Relaxed structures: BaSrZrSnO6

In BaSrZrSnO6, every Sn atom was replaced by Nb, Hf or Pb. Each began in the structure of BaSrZrSnO6, and the atoms and the lattice relaxed within its symmetry.

BaSrZrSnO6 (F-43m), unstable to distortion according to a learned potential, relaxed in LAK (VASP):
{"group": "F-43m", "cell": {"a": 8.328}, "sites": [["Ba", "4d", 0.25, 0.25, 0.75], ["O", "24f", 0, 0, 0.248], ["Sn", "4a", 0, 0, 0], ["Sr", "4c", 0.25, 0.25, 0.25], ["Zr", "4b", 0, 0, 0.5]]}

BaSrZrSnO6 (F-43m), unstable to distortion according to a learned potential, relaxed in PBE (CP2K):
{"group": "F-43m", "cell": {"a": 8.39}, "sites": [["Ba", "4c", 0.25, 0.25, 0.25], ["O", "24f", 0, 0, 0.2498], ["Sn", "4a", 0, 0, 0], ["Sr", "4d", 0.25, 0.25, 0.75], ["Zr", "4b", 0, 0, 0.5]]}

BaSrZrNbO6 (F-43m), relaxed in PBEsol (VASP):
{"group": "F-43m", "cell": {"a": 8.202}, "sites": [["Ba", "4d", 0.25, 0.25, 0.75], ["Nb", "4a", 0, 0, 0], ["O", "24f", 0, 0, 0.2452], ["Sr", "4c", 0.25, 0.25, 0.25], ["Zr", "4b", 0, 0, 0.5]]}

BaSrZrNbO6 (F-43m), relaxed in LAK (VASP):
{"group": "F-43m", "cell": {"a": 8.348}, "sites": [["Ba", "4d", 0.25, 0.25, 0.75], ["Nb", "4a", 0, 0, 0], ["O", "24f", 0, 0, 0.2468], ["Sr", "4c", 0.25, 0.25, 0.25], ["Zr", "4b", 0, 0, 0.5]]}

BaSrZrNbO6 (F-43m), relaxed in PBE (CP2K):
{"group": "F-43m", "cell": {"a": 8.331}, "sites": [["Ba", "4d", 0.25, 0.25, 0.75], ["Nb", "4a", 0, 0, 0], ["O", "24f", 0, 0, 0.2455], ["Sr", "4c", 0.25, 0.25, 0.25], ["Zr", "4b", 0, 0, 0.5]]}

BaSrZrHfO6 (F-43m), unstable to distortion according to a learned potential, relaxed in PBEsol (VASP):
{"group": "F-43m", "cell": {"a": 8.28}, "sites": [["Ba", "4c", 0.25, 0.25, 0.25], ["Hf", "4a", 0, 0, 0], ["O", "24f", 0, 0, 0.2488], ["Sr", "4d", 0.25, 0.25, 0.75], ["Zr", "4b", 0, 0, 0.5]]}

BaSrZrHfO6 (F-43m), unstable to distortion according to a learned potential, relaxed in LAK (VASP):
{"group": "F-43m", "cell": {"a": 8.373}, "sites": [["Ba", "4c", 0.25, 0.25, 0.25], ["Hf", "4a", 0, 0, 0], ["O", "24f", 0, 0, 0.2484], ["Sr", "4d", 0.25, 0.25, 0.75], ["Zr", "4b", 0, 0, 0.5]]}

BaSrZrPbO6 (F-43m), unstable to distortion according to a learned potential, relaxed in LAK (VASP):
{"group": "F-43m", "cell": {"a": 8.505}, "sites": [["Ba", "4c", 0.25, 0.25, 0.25], ["O", "24f", 0, 0, 0.2545], ["Pb", "4a", 0, 0, 0], ["Sr", "4d", 0.25, 0.25, 0.75], ["Zr", "4b", 0, 0, 0.5]]}

BaSrZrPbO6 (F-43m), unstable to distortion according to a learned potential, relaxed in PBE (CP2K):
{"group": "F-43m", "cell": {"a": 8.552}, "sites": [["Ba", "4c", 0.25, 0.25, 0.25], ["O", "24f", 0, 0, 0.2555], ["Pb", "4a", 0, 0, 0], ["Sr", "4d", 0.25, 0.25, 0.75], ["Zr", "4b", 0, 0, 0.5]]}
